Relaxed structures: Co7In

Hydrostatic pressure was applied to Co7In. The atoms and the lattice relaxed at each pressure.

Co7In (Fm-3m), spin-polarized, relaxed in PBEsol (VASP):
{"group": "Fm-3m", "cell": {"a": 7.162}, "sites": [["Co", "4a", 0, 0, 0], ["Co", "24d", 0, 0.25, 0.25], ["In", "4b", 0, 0, 0.5]]}

Co7In (Fm-3m), at 2.5 GPa, spin-polarized, relaxed in PBEsol (VASP):
{"group": "Fm-3m", "cell": {"a": 7.133}, "sites": [["Co", "4a", 0, 0, 0], ["Co", "24d", 0, 0.25, 0.25], ["In", "4b", 0, 0, 0.5]]}

Co7In (Fm-3m), at 5 GPa, spin-polarized, relaxed in PBEsol (VASP):
{"group": "Fm-3m", "cell": {"a": 7.105}, "sites": [["Co", "4a", 0, 0, 0], ["Co", "24d", 0, 0.25, 0.25], ["In", "4b", 0, 0, 0.5]]}

Co7In (Fm-3m), at 7.5 GPa, spin-polarized, relaxed in PBEsol (VASP):
{"group": "Fm-3m", "cell": {"a": 7.079}, "sites": [["Co", "4a", 0, 0, 0], ["Co", "24d", 0, 0.25, 0.25], ["In", "4b", 0, 0, 0.5]]}
